Relaxed structures: BaMg2Ge2

In BaMg2Ge2, one Mg atom in 10 was replaced by Li, Sn or Pb. All runs used one cell of 25 atoms, in which the atoms and the lattice relaxed.

BaMg2Ge2 (I4/mmm), relaxed in r2SCAN:
{"group": "I4/mmm", "cell": {"a": 4.666, "c": 11.359}, "sites": [["Ba", "2a", 0, 0, 0], ["Ge", "4e", 0, 0, 0.3838], ["Mg", "4d", 0, 0.5, 0.25]]}

BaMg2Ge2 (I4/mmm), relaxed in HSE06:
{"group": "I4/mmm", "cell": {"a": 4.67, "c": 11.336}, "sites": [["Ba", "2a", 0, 0, 0], ["Ge", "4e", 0, 0, 0.3846], ["Mg", "4d", 0, 0.5, 0.25]]}

Li substituting for Mg in BaMg2Ge2 (I4/mmm), 1 in 10, relaxed in r2SCAN:
{"group": "I-4", "cell": {"a": 10.428, "c": 11.309}, "sites": [["Ba", "2a", 0, 0, 0], ["Ba", "8g", 0.0986, 0.6973, 0.4983], ["Ge", "4e", 0, 0, 0.3845], ["Ge", "8g", 0.1, 0.7003, 0.115], ["Ge", "8g", 0.1021, 0.7005, 0.8843], ["Li", "2c", 0, 0.5, 0.25], ["Mg", "2d", 0, 0.5, 0.75], ["Mg", "8g", 0.0993, 0.1997, 0.7515], ["Mg", "8g", 0.0994, 0.2027, 0.2508]]}

Li substituting for Mg in BaMg2Ge2 (I4/mmm), 1 in 10, relaxed in PBEsol:
{"group": "I-4", "cell": {"a": 10.344, "c": 11.222}, "sites": [["Ba", "2a", 0, 0, 0], ["Ba", "8g", 0.0988, 0.698, 0.4988], ["Ge", "4e", 0, 0, 0.3854], ["Ge", "8g", 0.0992, 0.6987, 0.1143], ["Ge", "8g", 0.1018, 0.7005, 0.8855], ["Li", "2c", 0, 0.5, 0.25], ["Mg", "2d", 0, 0.5, 0.75], ["Mg", "8g", 0.0993, 0.2026, 0.2506], ["Mg", "8g", 0.0998, 0.1995, 0.7517]]}

Li substituting for Mg in BaMg2Ge2 (I4/mmm), 1 in 10, relaxed in HSE06:
{"group": "I-4", "cell": {"a": 10.435, "c": 11.296}, "sites": [["Ba", "2a", 0, 0, 0], ["Ba", "8g", 0.0987, 0.6974, 0.498], ["Ge", "4e", 0, 0, 0.3854], ["Ge", "8g", 0.0999, 0.7002, 0.1145], ["Ge", "8g", 0.1021, 0.7004, 0.8853], ["Li", "2c", 0, 0.5, 0.25], ["Mg", "2d", 0, 0.5, 0.75], ["Mg", "8g", 0.0992, 0.1998, 0.7516], ["Mg", "8g", 0.0996, 0.2027, 0.2508]]}

Sn substituting for Mg in BaMg2Ge2 (I4/mmm), 1 in 10, relaxed in r2SCAN:
{"group": "I-4", "cell": {"a": 10.364, "c": 11.644}, "sites": [["Ba", "2a", 0, 0, 0], ["Ba", "8g", 0.0997, 0.6993, 0.5001], ["Ge", "4e", 0, 0, 0.3863], ["Ge", "8g", 0.0977, 0.7033, 0.8816], ["Ge", "8g", 0.1017, 0.7029, 0.1135], ["Mg", "2d", 0, 0.5, 0.75], ["Mg", "8g", 0.0999, 0.1987, 0.2516], ["Mg", "8g", 0.0999, 0.202, 0.7454], ["Sn", "2c", 0, 0.5, 0.25]]}

Sn substituting for Mg in BaMg2Ge2 (I4/mmm), 1 in 10, relaxed in PBEsol:
{"group": "I-4", "cell": {"a": 10.269, "c": 11.57}, "sites": [["Ba", "2a", 0, 0, 0], ["Ba", "8g", 0.0994, 0.6992, 0.5], ["Ge", "4e", 0, 0, 0.3878], ["Ge", "8g", 0.0979, 0.7033, 0.8836], ["Ge", "8g", 0.1022, 0.7032, 0.1108], ["Mg", "2d", 0, 0.5, 0.75], ["Mg", "8g", 0.0995, 0.1993, 0.2514], ["Mg", "8g", 0.1002, 0.2016, 0.7459], ["Sn", "2c", 0, 0.5, 0.25]]}

Sn substituting for Mg in BaMg2Ge2 (I4/mmm), 1 in 10, relaxed in HSE06:
{"group": "I-4", "cell": {"a": 10.386, "c": 11.587}, "sites": [["Ba", "2a", 0, 0, 0], ["Ba", "8g", 0.0998, 0.6999, 0.5001], ["Ge", "4e", 0, 0, 0.3866], ["Ge", "8g", 0.0973, 0.7029, 0.8833], ["Ge", "8g", 0.1017, 0.7025, 0.1133], ["Mg", "2d", 0, 0.5, 0.75], ["Mg", "8g", 0.1, 0.1983, 0.2512], ["Mg", "8g", 0.1, 0.2021, 0.7453], ["Sn", "2c", 0, 0.5, 0.25]]}

Pb substituting for Mg in BaMg2Ge2 (I4/mmm), 1 in 10, relaxed in r2SCAN:
{"group": "I-4", "cell": {"a": 10.444, "c": 11.572}, "sites": [["Ba", "2a", 0, 0, 0], ["Ba", "8g", 0.0992, 0.6991, 0.4996], ["Ge", "4e", 0, 0, 0.3853], ["Ge", "8g", 0.1011, 0.7022, 0.8805], ["Ge", "8g", 0.106, 0.711, 0.1086], ["Mg", "2d", 0, 0.5, 0.75], ["Mg", "8g", 0.0974, 0.2015, 0.7473], ["Mg", "8g", 0.1001, 0.1988, 0.2517], ["Pb", "2c", 0, 0.5, 0.25]]}

Pb substituting for Mg in BaMg2Ge2 (I4/mmm), 1 in 10, relaxed in PBEsol:
{"group": "I-4", "cell": {"a": 10.331, "c": 11.541}, "sites": [["Ba", "2a", 0, 0, 0], ["Ba", "8g", 0.0989, 0.6988, 0.5005], ["Ge", "4e", 0, 0, 0.3874], ["Ge", "8g", 0.1003, 0.7029, 0.8819], ["Ge", "8g", 0.1055, 0.7095, 0.1066], ["Mg", "2d", 0, 0.5, 0.75], ["Mg", "8g", 0.0985, 0.2009, 0.7468], ["Mg", "8g", 0.0994, 0.1996, 0.2517], ["Pb", "2c", 0, 0.5, 0.25]]}

Pb substituting for Mg in BaMg2Ge2 (I4/mmm), 1 in 10, relaxed in HSE06:
{"group": "I-4", "cell": {"a": 10.47, "c": 11.509}, "sites": [["Ba", "2a", 0, 0, 0], ["Ba", "8g", 0.0997, 0.6997, 0.4997], ["Ge", "4e", 0, 0, 0.3859], ["Ge", "8g", 0.1011, 0.7015, 0.882], ["Ge", "8g", 0.1058, 0.7112, 0.1089], ["Mg", "2d", 0, 0.5, 0.75], ["Mg", "8g", 0.0969, 0.2017, 0.7473], ["Mg", "8g", 0.1003, 0.1985, 0.2513], ["Pb", "2c", 0, 0.5, 0.25]]}
